ZrSi7C8 (P3m1)

This crystal was built from SiC (P63mc) by replacing 12.5% of the Si by Zr in an ordered pattern.

How was it computed?
PBE: plane-wave DFT (Quantum ESPRESSO), gave the structure
PET-OMat-S: machine-learned potential, relaxed for itself

Computing times, on virtual CPUs of a shared server
Method | k-points | One run
PBE (Quantum ESPRESSO) | 6×6×6 | 2.2 min on 4 CPUs
PET-OMat-S | n/a | under 1 s on 1 CPU
One run is the wall time to compute the 16-atom cell from scratch, at fixed geometry with those k-points, plus any analysis of its bands, orbitals and charges, which differs between methods.

The formation energy's elemental references include diamond-cubic C.

What does the calculation predict?
Band gap (eV): PBE gives 1.76
Formation energy (eV/atom): PBE gives −0.161, PET-OMat-S gives −0.143
Volume per atom (Å³): PBE gives 11.17, PET-OMat-S gives 11.20
Bulk modulus (GPa): PET-OMat-S gives 192

In PBE the gap is nearly direct in this ordered cell; the valence edge is mainly C p; the conduction edge is mainly Zr d and Si p.

What is known of its stability?
At 0 K, PET-OMat-S finds no imaginary vibration in a supercell of 32 atoms.

Where are the atoms?
The crystal is trigonal (P3m1). Its primitive cell in fractional coordinates:
a, b, c = 5.132, 6.34, 6.34 Å; α, β, γ = 60°, 90°, 90°
C 0.0749 0.6667 0.1667
C 0.128 0.6653 0.6673
C 0.128 0.1673 0.1653
C 0.128 0.1673 0.6673
C 0.634 0.8497 0.8006
C 0.634 0.8497 0.3497
C 0.6269 0.3333 0.8333
C 0.634 0.3006 0.3497
Zr 0.5087 0.6667 0.1667
Si 0.5024 0.6689 0.6655
Si 0.5024 0.1655 0.1689
Si 0.5024 0.1655 0.6655
Si 0.9977 0.8374 0.8253
Si 0.9977 0.8374 0.3374
Si 0.0035 0.3333 0.8333
Si 0.9977 0.3253 0.3374

Zr has 4 C at 2.11 to 2.23 Å; Si has 4 C at 1.87 to 1.95 Å.